Relaxed structures: CoPt2O6

Films of CoPt2O6 were cut with (10-10), (11-20) or (10-11) faces. Each has the bulk's composition, and bare surfaces. Indices refer to the conventional cell of the ordered crystal (P-31m). The in-plane lattice was held at the bulk's, and all atoms relaxed.

CoPt2O6 (P-31m), spin-polarized, relaxed in PBEsol:
{"group": "P-31m", "cell": {"a": 5.089, "c": 4.098}, "sites": [["Co", "1a", 0, 0, 0], ["O", "6k", 0, 0.3371, 0.2441], ["Pt", "2d", "1/3", "2/3", 0.5]]}

The (10-10) surface of CoPt2O6 (P-31m), 13.2 Å film, spin-polarized, relaxed in r2SCAN:
27
Lattice="5.1244 0 0 0 4.1449 0 0 0 24.7871" pbc="T T F"
O 1.559 0.953 6.486
Pt 0 2.072 6.548
O 3.565 3.192 6.486
Co 2.562 0 7.781
O 4.251 1.051 7.969
O 0.873 3.094 7.969
O 1.693 1.022 9.463
Pt 0 2.072 9.457
O 3.431 3.123 9.463
O 4.256 1.042 10.903
Pt 2.562 2.072 10.912
O 0.868 3.102 10.903
Co 0 0 12.394
O 1.733 1.026 12.394
O 3.391 3.119 12.394
O 4.256 1.042 13.884
Pt 2.562 2.072 13.875
O 0.868 3.102 13.884
O 1.693 1.022 15.324
Pt 0 2.072 15.33
O 3.431 3.123 15.324
O 4.251 1.051 16.818
O 0.873 3.094 16.818
Co 2.562 0 17.006
Pt 0 2.072 18.239
O 1.559 0.953 18.301
O 3.565 3.192 18.301

The (10-10) surface of CoPt2O6 (P-31m), 13.2 Å film, spin-polarized, relaxed in PBEsol (doubtful):
27
Lattice="5.0893 0 0 0 4.0974 0 0 0 24.7871" pbc="T T F"
O 1.594 0.973 6.582
O 3.495 3.124 6.582
Pt 0 2.049 6.671
Co 2.545 0 7.942
O 4.167 0.941 8.038
O 0.923 3.156 8.038
O 1.677 0.96 9.486
Pt 0 2.049 9.472
O 3.412 3.137 9.486
O 4.234 1.019 10.916
Pt 2.545 2.049 10.911
O 0.856 3.078 10.916
Co 0 0 12.394
O 1.731 1.007 12.394
O 3.358 3.09 12.394
O 4.234 1.019 13.871
Pt 2.545 2.049 13.876
O 0.856 3.078 13.871
O 1.677 0.96 15.301
Pt 0 2.049 15.316
O 3.412 3.137 15.301
O 4.167 0.941 16.749
O 0.923 3.156 16.749
Co 2.545 0 16.845
Pt 0 2.049 18.116
O 1.594 0.973 18.205
O 3.495 3.124 18.205

The (11-20) surface of CoPt2O6 (P-31m), 10.2 Å film, spin-polarized, relaxed in r2SCAN:
36
Lattice="4.1449 0 0 0 8.8758 0 0 0 22.35" pbc="T T F"
O 1.037 0 6.413
O 0.812 3.073 6.571
O 0.812 5.802 6.571
Pt 1.845 1.555 7.275
Pt 1.845 7.321 7.275
Co 0.022 4.438 7.484
O 2.97 0 7.955
O 2.969 3.012 8.158
O 2.969 5.864 8.158
O 0.975 1.505 9.027
O 0.975 7.371 9.027
O 0.926 4.438 9.192
Co 4.014 0 9.779
Pt 2.025 2.967 9.911
Pt 2.025 5.909 9.911
O 3.106 1.499 10.692
O 3.064 4.438 10.727
O 3.106 7.377 10.692
O 1.08 0 11.623
O 1.039 2.939 11.658
O 1.039 5.937 11.658
Pt 2.12 1.471 12.439
Pt 2.12 7.405 12.439
Co 0.131 4.438 12.571
O 3.219 0 13.158
O 3.169 2.933 13.323
O 3.169 5.942 13.323
O 1.175 1.426 14.192
O 1.175 7.45 14.192
O 1.175 4.438 14.395
Co 4.123 0 14.866
Pt 2.299 2.883 15.075
Pt 2.299 5.993 15.075
O 3.333 1.365 15.779
O 3.333 7.511 15.779
O 3.107 4.438 15.937

The (11-20) surface of CoPt2O6 (P-31m), 10.2 Å film, spin-polarized, relaxed in PBEsol:
36
Lattice="4.0974 0 0 0 8.815 0 0 0 22.35" pbc="T T F"
O 1.046 0 6.362
O 0.798 3.054 6.568
O 0.798 5.761 6.568
Pt 1.821 1.544 7.247
Pt 1.821 7.271 7.247
Co 0.028 4.407 7.484
O 2.963 0 7.88
O 2.943 2.964 8.153
O 2.943 5.851 8.153
O 0.958 1.431 9.06
O 0.958 7.384 9.06
O 0.902 4.407 9.178
Co 4.023 0 9.819
Pt 1.994 2.928 9.899
Pt 1.994 5.887 9.899
O 3.081 1.472 10.701
O 3.037 4.407 10.682
O 3.081 7.343 10.701
O 1.017 2.935 11.649
O 1.017 5.88 11.649
O 1.06 0 11.668
Pt 2.104 1.48 12.451
Co 0.075 4.407 12.531
Pt 2.104 7.335 12.451
O 3.195 0 13.172
O 3.139 2.977 13.29
O 3.139 5.838 13.29
O 1.155 1.443 14.197
O 1.155 7.372 14.197
O 1.134 4.407 14.47
Co 4.069 0 14.866
Pt 2.276 2.863 15.103
Pt 2.276 5.952 15.103
O 3.3 1.354 15.782
O 3.3 7.461 15.782
O 3.051 4.407 15.989

The (10-11) surface of CoPt2O6 (P-31m), 12.0 Å film, spin-polarized, relaxed in r2SCAN:
36
Lattice="6.5909 0.0052 0 -1.9958 4.7198 0 0 0 24.5163" pbc="T T F"
O 5.678 0.593 6.473
O 1.275 2.217 6.945
Pt -0.627 2.366 7.175
O 3.937 2.516 7.337
Co 2.503 1.142 7.835
O -0.706 4.279 7.794
Pt 3.88 4.34 8.146
O 1.9 4.413 8.417
O 5.901 1.473 8.911
O 1.882 1.722 9.52
O 3.881 3.436 9.944
Pt 1.9 3.57 10.23
O -0.085 3.681 10.466
Co 5.158 2.201 10.757
O 3.878 0.68 11.001
Pt 1.899 0.785 11.263
O -0.082 0.873 11.484
O 1.914 2.639 11.992
O 4.458 2.837 12.524
O -0.136 4.599 13.033
Pt 4.473 4.691 13.253
O 4.49 0.077 13.516
Co 1.214 3.276 13.76
O -0.134 1.791 14.05
Pt 4.472 1.906 14.286
O 2.491 2.04 14.572
O 4.491 3.755 14.996
O 0.471 4.004 15.606
O 4.473 1.063 16.099
Pt 2.493 1.136 16.37
O 0.487 1.192 16.722
Co 3.869 4.334 16.681
O 2.435 2.961 17.179
Pt 0.408 3.105 17.341
O 5.097 3.26 17.572
O 2.69 0.164 18.043

The (10-11) surface of CoPt2O6 (P-31m), 12.0 Å film, spin-polarized, relaxed in PBEsol (doubtful):
36
Lattice="6.5337 0.0001 0 -1.9822 4.6875 0 0 0 24.5163" pbc="T T F"
O 5.668 0.668 6.571
O 1.386 2.202 7.021
Pt -0.503 2.406 7.271
O 3.969 2.575 7.359
Co 2.548 1.161 7.874
O -0.647 4.321 7.864
Pt 3.874 4.364 8.222
O 1.873 4.452 8.439
O 5.77 1.51 9.077
O 1.811 1.73 9.54
O 3.865 3.427 9.999
Pt 1.88 3.567 10.248
O -0.097 3.682 10.435
Co 5.132 2.159 10.746
O 3.848 0.693 11.041
Pt 1.876 0.792 11.27
O -0.101 0.853 11.481
O 1.871 2.643 12.01
O 4.442 2.789 12.506
O -0.12 4.579 13.035
Pt 4.437 4.64 13.247
O 4.447 0.052 13.476
Co 1.181 3.274 13.77
O -0.124 1.751 14.081
Pt 4.432 1.865 14.269
O 2.448 2.005 14.517
O 4.501 3.702 14.976
O 0.543 3.922 15.439
O 4.44 0.981 16.078
Pt 2.439 1.069 16.294
Co 3.765 4.271 16.642
O 0.426 1.111 16.652
O 2.344 2.857 17.157
Pt 0.282 3.026 17.246
O 4.927 3.23 17.495
O 2.627 0.077 17.945
